Ni10As2TeSe3 (Amm2)

This crystal was derived from Ni5AsTe2 (I4/mmm) by replacing 75% of the Te by Se in an ordered pattern.

How was it computed?
We optimised the atoms and lattice with plane-wave r2SCAN+D3(BJ) in VASP, keeping the symmetry. For comparison we relaxed it with rev-vdW-DF2 (VASP).

Computing times, on virtual CPUs of a shared Intel Xeon server
Method | k-points | One run
r2SCAN+D3(BJ) (VASP) | 6×6×6 | 5 min on 16 CPUs
rev-vdW-DF2 (VASP) | 6×6×6 | 3.3 min on 12 CPUs
One run is the wall time to compute the 16-atom cell from scratch, at fixed geometry with those k-points, plus any analysis of its bands, orbitals and charges, which differs between methods.

The properties listed below are for a state with no moment on Ni. The density of states is a broadened average over interpolated bands, and can be 20% or more from the value at the Fermi level itself.

Where are the atoms?
The crystal is orthorhombic, Amm2 (No. 38), with a = 5.145 Å, b = 5.149 Å, c = 17.730 Å. Its sites are Ni 2a (0, 0, 0.9984), 2b (1/2, 0, 0.5000), 8f (0.250, 0.250, 0.4046), 8f (0.249, 0.249, 0.0936); As 2a (0, 0, 0.4991), 2b (1/2, 0, 0.9991); Se 2a (0, 0, 0.8241), 2b (1/2, 0, 0.3237), 2a (0, 0, 0.1749); Te 2b (1/2, 0, 0.6877).

What does the calculation predict?
Formation energy (eV/atom): r2SCAN+D3(BJ) gives −0.261, rev-vdW-DF2 gives −0.239
Volume per atom (Å³): r2SCAN+D3(BJ) gives 14.68, rev-vdW-DF2 gives 14.98
Density of states within 0.4 eV of E_F (states/eV per atom): r2SCAN+D3(BJ) gives 0.70, rev-vdW-DF2 gives 0.78

It has no band gap in r2SCAN+D3(BJ), and the states at the Fermi level are mainly Ni d.